Relaxed structures: PbTi3O7

A uniaxial stress strained PbTi3O7 along [010]. Positive strain is tensile. The atoms and the rest of the lattice relaxed, so that the only stress is the imposed one.

PbTi3O7 (P21/m), relaxed in r2SCAN (VASP):
{"group": "P2_1/m", "cell": {"a": 6.611, "b": 3.814, "c": 10.772, "beta": 98.18}, "sites": [["O", "2e", 0.0447, 0.25, 0.3709], ["O", "2e", 0.1675, 0.25, 0.0559], ["O", "2e", 0.2503, 0.75, 0.8241], ["O", "2e", 0.2557, 0.25, 0.6169], ["O", "2e", 0.3562, 0.75, 0.479], ["O", "2e", 0.4342, 0.25, 0.2858], ["O", "2e", 0.4739, 0.75, 0.0733], ["Pb", "2e", 0.0048, 0.75, 0.1501], ["Ti", "2e", 0.2531, 0.75, 0.6552], ["Ti", "2e", 0.3068, 0.25, 0.435], ["Ti", "2e", 0.4491, 0.25, 0.1015]]}

PbTi3O7 (P21/m), relaxed in PBEsol (Quantum ESPRESSO):
{"group": "P2_1/m", "cell": {"a": 6.588, "b": 3.788, "c": 10.712, "beta": 98.14}, "sites": [["O", "2e", 0.0453, 0.25, 0.3697], ["O", "2e", 0.1682, 0.25, 0.0575], ["O", "2e", 0.2503, 0.75, 0.824], ["O", "2e", 0.2542, 0.25, 0.6166], ["O", "2e", 0.3567, 0.75, 0.4787], ["O", "2e", 0.4351, 0.25, 0.286], ["O", "2e", 0.4751, 0.75, 0.0736], ["Pb", "2e", 0.0036, 0.75, 0.1512], ["Ti", "2e", 0.2532, 0.75, 0.655], ["Ti", "2e", 0.307, 0.25, 0.4344], ["Ti", "2e", 0.449, 0.25, 0.1014]]}

PbTi3O7 (P21/m), -3% uniaxial strain along [010], relaxed in r2SCAN (VASP):
{"group": "P2_1/m", "cell": {"a": 6.683, "b": 3.7, "c": 10.936, "beta": 98.83}, "sites": [["O", "2e", 0.0455, 0.25, 0.3673], ["O", "2e", 0.1684, 0.25, 0.0558], ["O", "2e", 0.2522, 0.25, 0.6117], ["O", "2e", 0.2531, 0.75, 0.8214], ["O", "2e", 0.3585, 0.75, 0.4793], ["O", "2e", 0.4343, 0.25, 0.2851], ["O", "2e", 0.4769, 0.75, 0.0718], ["Pb", "2e", 0.0014, 0.75, 0.1492], ["Ti", "2e", 0.252, 0.75, 0.655], ["Ti", "2e", 0.306, 0.25, 0.4305], ["Ti", "2e", 0.4475, 0.25, 0.1042]]}

PbTi3O7 (P21/m), -3% uniaxial strain along [010], relaxed in PBEsol (Quantum ESPRESSO):
{"group": "P2_1/m", "cell": {"a": 6.663, "b": 3.674, "c": 10.885, "beta": 98.82}, "sites": [["O", "2e", 0.0459, 0.25, 0.3655], ["O", "2e", 0.1691, 0.25, 0.0577], ["O", "2e", 0.2497, 0.25, 0.6106], ["O", "2e", 0.2533, 0.75, 0.8211], ["O", "2e", 0.3589, 0.75, 0.479], ["O", "2e", 0.4355, 0.25, 0.2854], ["O", "2e", 0.4787, 0.75, 0.0719], ["Pb", "2e", 0.0002, 0.25, 0.8498], ["Ti", "2e", 0.2524, 0.75, 0.6548], ["Ti", "2e", 0.3057, 0.25, 0.4297], ["Ti", "2e", 0.4473, 0.25, 0.1044]]}

PbTi3O7 (P21/m), -1.5% uniaxial strain along [010], relaxed in r2SCAN (VASP):
{"group": "P2_1/m", "cell": {"a": 6.645, "b": 3.757, "c": 10.85, "beta": 98.5}, "sites": [["O", "2e", 0.045, 0.25, 0.3693], ["O", "2e", 0.1679, 0.25, 0.0557], ["O", "2e", 0.2517, 0.75, 0.8228], ["O", "2e", 0.2543, 0.25, 0.6145], ["O", "2e", 0.3573, 0.75, 0.4792], ["O", "2e", 0.4341, 0.25, 0.2854], ["O", "2e", 0.4753, 0.75, 0.0726], ["Pb", "2e", 0.0033, 0.75, 0.1497], ["Ti", "2e", 0.2526, 0.75, 0.6551], ["Ti", "2e", 0.3064, 0.25, 0.4328], ["Ti", "2e", 0.4483, 0.25, 0.1027]]}

PbTi3O7 (P21/m), -1.5% uniaxial strain along [010], relaxed in PBEsol (Quantum ESPRESSO):
{"group": "P2_1/m", "cell": {"a": 6.625, "b": 3.731, "c": 10.794, "beta": 98.46}, "sites": [["O", "2e", 0.0455, 0.25, 0.3677], ["O", "2e", 0.1686, 0.25, 0.0576], ["O", "2e", 0.2518, 0.75, 0.8226], ["O", "2e", 0.2523, 0.25, 0.6138], ["O", "2e", 0.3577, 0.75, 0.4788], ["O", "2e", 0.4352, 0.25, 0.2857], ["O", "2e", 0.4767, 0.75, 0.0728], ["Pb", "2e", 0.0018, 0.75, 0.1508], ["Ti", "2e", 0.253, 0.75, 0.6549], ["Ti", "2e", 0.3062, 0.25, 0.4321], ["Ti", "2e", 0.4482, 0.25, 0.1028]]}

PbTi3O7 (P21/m), +1.5% uniaxial strain along [010], relaxed in r2SCAN (VASP):
{"group": "P2_1/m", "cell": {"a": 6.577, "b": 3.871, "c": 10.702, "beta": 97.89}, "sites": [["O", "2e", 0.0446, 0.25, 0.3723], ["O", "2e", 0.1672, 0.25, 0.0561], ["O", "2e", 0.249, 0.75, 0.8253], ["O", "2e", 0.2567, 0.25, 0.619], ["O", "2e", 0.3552, 0.75, 0.4789], ["O", "2e", 0.4346, 0.25, 0.2862], ["O", "2e", 0.4728, 0.75, 0.0739], ["Pb", "2e", 0.0062, 0.75, 0.1504], ["Ti", "2e", 0.2536, 0.75, 0.6553], ["Ti", "2e", 0.3072, 0.25, 0.4372], ["Ti", "2e", 0.4499, 0.25, 0.1003]]}

PbTi3O7 (P21/m), +1.5% uniaxial strain along [010], relaxed in PBEsol (Quantum ESPRESSO):
{"group": "P2_1/m", "cell": {"a": 6.556, "b": 3.845, "c": 10.639, "beta": 97.83}, "sites": [["O", "2e", 0.0451, 0.25, 0.3711], ["O", "2e", 0.1678, 0.25, 0.0578], ["O", "2e", 0.2489, 0.75, 0.8253], ["O", "2e", 0.2553, 0.25, 0.6189], ["O", "2e", 0.3555, 0.75, 0.4784], ["O", "2e", 0.4353, 0.25, 0.2864], ["O", "2e", 0.4738, 0.75, 0.0743], ["Pb", "2e", 0.005, 0.75, 0.1515], ["Ti", "2e", 0.2535, 0.75, 0.6552], ["Ti", "2e", 0.3073, 0.25, 0.4366], ["Ti", "2e", 0.4498, 0.25, 0.1002]]}

PbTi3O7 (P21/m), +3% uniaxial strain along [010], relaxed in r2SCAN (VASP):
{"group": "P2_1/m", "cell": {"a": 6.546, "b": 3.928, "c": 10.64, "beta": 97.63}, "sites": [["O", "2e", 0.0445, 0.25, 0.3734], ["O", "2e", 0.1668, 0.25, 0.0564], ["O", "2e", 0.2478, 0.75, 0.8264], ["O", "2e", 0.2572, 0.25, 0.6208], ["O", "2e", 0.3543, 0.75, 0.4789], ["O", "2e", 0.435, 0.25, 0.2866], ["O", "2e", 0.4718, 0.75, 0.0743], ["Pb", "2e", 0.0074, 0.75, 0.1505], ["Ti", "2e", 0.2537, 0.75, 0.6555], ["Ti", "2e", 0.3076, 0.25, 0.4392], ["Ti", "2e", 0.4506, 0.25, 0.0994]]}

PbTi3O7 (P21/m), +3% uniaxial strain along [010], relaxed in PBEsol (Quantum ESPRESSO):
{"group": "P2_1/m", "cell": {"a": 6.524, "b": 3.902, "c": 10.574, "beta": 97.53}, "sites": [["O", "2e", 0.0451, 0.25, 0.3724], ["O", "2e", 0.1675, 0.25, 0.0581], ["O", "2e", 0.2477, 0.75, 0.8265], ["O", "2e", 0.256, 0.25, 0.6209], ["O", "2e", 0.3544, 0.75, 0.4783], ["O", "2e", 0.4357, 0.25, 0.2868], ["O", "2e", 0.4726, 0.75, 0.0748], ["Pb", "2e", 0.0063, 0.75, 0.1516], ["Ti", "2e", 0.2537, 0.75, 0.6553], ["Ti", "2e", 0.3077, 0.25, 0.4388], ["Ti", "2e", 0.4505, 0.25, 0.0992]]}

PbTi3O7 (P21/m), +3% uniaxial strain along [010], other dimensions held, relaxed in r2SCAN (VASP):
{"group": "P2_1/m", "cell": {"a": 6.611, "b": 3.928, "c": 10.773, "beta": 98.18}, "sites": [["O", "2e", 0.0444, 0.25, 0.3726], ["O", "2e", 0.1685, 0.25, 0.0579], ["O", "2e", 0.2508, 0.75, 0.8233], ["O", "2e", 0.2574, 0.25, 0.6179], ["O", "2e", 0.3537, 0.75, 0.479], ["O", "2e", 0.4357, 0.25, 0.2874], ["O", "2e", 0.4738, 0.75, 0.0725], ["Pb", "2e", 0.001, 0.75, 0.149], ["Ti", "2e", 0.2549, 0.75, 0.6534], ["Ti", "2e", 0.3066, 0.25, 0.4375], ["Ti", "2e", 0.4511, 0.25, 0.0999]]}

PbTi3O7 (P21/m), +3% uniaxial strain along [010], other dimensions held, relaxed in PBEsol (Quantum ESPRESSO):
{"group": "P2_1/m", "cell": {"a": 6.588, "b": 3.902, "c": 10.712, "beta": 98.14}, "sites": [["O", "2e", 0.0453, 0.25, 0.3713], ["O", "2e", 0.1693, 0.25, 0.06], ["O", "2e", 0.2507, 0.75, 0.8231], ["O", "2e", 0.2558, 0.25, 0.6177], ["O", "2e", 0.3541, 0.75, 0.4784], ["O", "2e", 0.4368, 0.25, 0.2877], ["O", "2e", 0.475, 0.75, 0.0729], ["Pb", "2e", 0.0009, 0.25, 0.85], ["Ti", "2e", 0.2545, 0.75, 0.653], ["Ti", "2e", 0.307, 0.25, 0.4368], ["Ti", "2e", 0.4512, 0.25, 0.0998]]}
